Relaxed structures: CdSn5Se6

A uniaxial stress strained CdSn5Se6 along [010]. Positive strain is tensile. Indices refer to the conventional cell of the ordered crystal (Cmm2). The atoms and the rest of the lattice relaxed, so that the only stress is the imposed one.

CdSn5Se6 (Cmm2), -0.5% uniaxial strain along [010], relaxed in rVV10:
{"group": "Cmm2", "cell": {"a": 7.601, "b": 22.185, "c": 4.107}, "sites": [["Cd", "2b", 0, 0.5, 0.7942], ["Se", "4c", 0.25, 0.25, 0.2857], ["Se", "8f", 0.2429, 0.0858, 0.8245], ["Sn", "2a", 0, 0, 0.1614], ["Sn", "4e", 0, 0.1944, 0.7938], ["Sn", "4e", 0, 0.3588, 0.2936]]}

CdSn5Se6 (Cmm2), +0.5% uniaxial strain along [010], relaxed in rVV10:
{"group": "Cmm2", "cell": {"a": 7.586, "b": 22.408, "c": 4.085}, "sites": [["Cd", "2b", 0, 0.5, 0.796], ["Se", "4c", 0.25, 0.25, 0.2829], ["Se", "8f", 0.2434, 0.0855, 0.8253], ["Sn", "2a", 0, 0, 0.1613], ["Sn", "4e", 0, 0.1941, 0.7937], ["Sn", "4e", 0, 0.3588, 0.2941]]}

CdSn5Se6 (Cmm2), +1% uniaxial strain along [010], relaxed in rVV10:
{"group": "Cmm2", "cell": {"a": 7.579, "b": 22.519, "c": 4.073}, "sites": [["Cd", "2b", 0, 0.5, 0.7967], ["Se", "4c", 0.25, 0.25, 0.2816], ["Se", "8f", 0.2435, 0.0854, 0.8256], ["Sn", "2a", 0, 0, 0.1625], ["Sn", "4e", 0, 0.1941, 0.7933], ["Sn", "4e", 0, 0.3589, 0.2943]]}

CdSn5Se6 (Cmm2), +1% uniaxial strain along [010], other dimensions held, relaxed in rVV10:
{"group": "Cmm2", "cell": {"a": 7.594, "b": 22.519, "c": 4.095}, "sites": [["Cd", "2b", 0, 0.5, 0.7975], ["Se", "4c", 0.25, 0.25, 0.2812], ["Se", "8f", 0.2439, 0.0855, 0.8265], ["Sn", "2a", 0, 0, 0.1576], ["Sn", "4e", 0, 0.1942, 0.7943], ["Sn", "4e", 0, 0.3589, 0.2941]]}
